Crystal record: Cd3Sn2SeTe4 (R3m)

This crystal was modelled from Pb3Sn2SeTe4 (R3m; itself made from PbTe by substitution) by replacing Pb by Cd.

Method
The geometry is from r2SCAN (VASP, 500 eV cutoff) under symmetry constraints. Values from PBEsol (VASP) and the machine-learned potential PET-OMat-S follow a separate relaxation.

Computing times, on virtual CPUs of a shared Intel Xeon server
Method | k-points | One run
r2SCAN (VASP) | 8×8×8 | 4 min on 16 CPUs
PBEsol (VASP) | 8×8×8 | 2.5 min on 4 CPUs
r2SCAN+rVV10 (VASP) | 8×8×8 | 26 min on 12 CPUs
PET-OMat-S | n/a | under 1 s on 1 CPU
One run is the wall time to compute the 10-atom cell from scratch, at fixed geometry with those k-points, plus any analysis of its bands, orbitals and charges, which differs between methods.

A machine-learned potential finds that this structure, once disturbed, distorts and gains at least 33 meV per atom. The density of states is a broadened average over interpolated bands, and can be 20% or more from the value at the Fermi level itself. A review of the runs doubts the formation energy, band gap and density of states, as the cell's symmetry or starting geometry may have kept it from a lower structure.

Structure
{"space_group": "R3m (No. 160, hexagonal axes)", "abc_angstrom": [4.331, 4.331, 52.898], "angles": [90, 90, 120], "sites": [["Se", "3a", 0, 0, 0.2007], ["Sn", "3a", 0, 0, 0.1037], ["Sn", "3a", 0, 0, 0.6979], ["Te", "3a", 0, 0, 0.9957], ["Te", "3a", 0, 0, 0.5969], ["Te", "3a", 0, 0, 0.8058], ["Te", "3a", 0, 0, 0.4007], ["Cd", "3a", 0, 0, 0.2956], ["Cd", "3a", 0, 0, 0.8971], ["Cd", "3a", 0, 0, 0.5059]]}

Stability
At 0 K, PET-OMat-S finds it unstable, with imaginary vibration at the zone centre (down to 32i cm⁻¹).

Properties
Formation energy (eV/atom): r2SCAN gives −0.381, PBEsol gives −0.307, PET-OMat-S gives −0.319
Volume per atom (Å³): r2SCAN gives 28.64, PBEsol gives 27.57, PET-OMat-S gives 29.25
Density of states at E_F (states/eV per atom): r2SCAN gives 0.18, PBEsol gives 0.23

It has no band gap in r2SCAN.